Relaxed structures: TlBPAs

In TlBPAs, every Tl atom was replaced by Sb or Bi. Each began in the structure of TlBPAs, and the atoms and the lattice relaxed within its symmetry.

SbBPAs (R3m), held on the lattice of TlBPAs, relaxed in PBEsol:
{"group": "R3m", "cell": {"a": 3.746, "c": 19.47}, "sites": [["As", "3a", 0, 0, 0.852], ["B", "3a", 0, 0, 0.4983], ["P", "3a", 0, 0, 0.4014], ["Sb", "3a", 0, 0, 0.9983]]}
